Relaxed structures: ZrTiSiGe

A uniaxial stress strained ZrTiSiGe along [100]. Positive strain is tensile. Indices refer to the conventional cell of the ordered crystal (Pmm2). The atoms and the rest of the lattice relaxed, so that the only stress is the imposed one.

ZrTiSiGe (Pmm2), -3% uniaxial strain along [100], relaxed in PBEsol (Quantum ESPRESSO):
{"group": "Pmm2", "cell": {"a": 3.655, "b": 3.888, "c": 4.61}, "sites": [["Ge", "1b", 0, 0.5, 0.5523], ["Si", "1d", 0.5, 0.5, 0.0827], ["Ti", "1c", 0.5, 0, 0.533], ["Zr", "1a", 0, 0, 0.035]]}

ZrTiSiGe (Pmm2), -1.5% uniaxial strain along [100], relaxed in PBEsol (Quantum ESPRESSO):
{"group": "Pmm2", "cell": {"a": 3.711, "b": 3.85, "c": 4.594}, "sites": [["Ge", "1b", 0, 0.5, 0.551], ["Si", "1d", 0.5, 0.5, 0.0573], ["Ti", "1c", 0.5, 0, 0.5472], ["Zr", "1a", 0, 0, 0.0475]]}

ZrTiSiGe (Pmm2), +1.5% uniaxial strain along [100], relaxed in PBEsol (Quantum ESPRESSO):
{"group": "Pmm2", "cell": {"a": 3.796, "b": 3.824, "c": 4.568}, "sites": [["Ge", "1c", 0.5, 0, 0.4493], ["Si", "1d", 0.5, 0.5, 0.9473], ["Ti", "1b", 0, 0.5, 0.4502], ["Zr", "1a", 0, 0, 0.9501]]}

ZrTiSiGe (Pmm2), +3% uniaxial strain along [100], relaxed in PBEsol (Quantum ESPRESSO):
{"group": "Pmm2", "cell": {"a": 3.785, "b": 3.881, "c": 4.528}, "sites": [["Ge", "1c", 0.5, 0, 0.4492], ["Si", "1d", 0.5, 0.5, 0.9487], ["Ti", "1b", 0, 0.5, 0.4496], ["Zr", "1a", 0, 0, 0.9495]]}

ZrTiSiGe (Pmm2), +3% uniaxial strain along [100], other dimensions held, relaxed in PBEsol (Quantum ESPRESSO):
{"group": "Pmm2", "cell": {"a": 3.82, "b": 3.881, "c": 4.586}, "sites": [["Ge", "1c", 0.5, 0, 0.449], ["Si", "1d", 0.5, 0.5, 0.9464], ["Ti", "1b", 0, 0.5, 0.451], ["Zr", "1a", 0, 0, 0.9506]]}
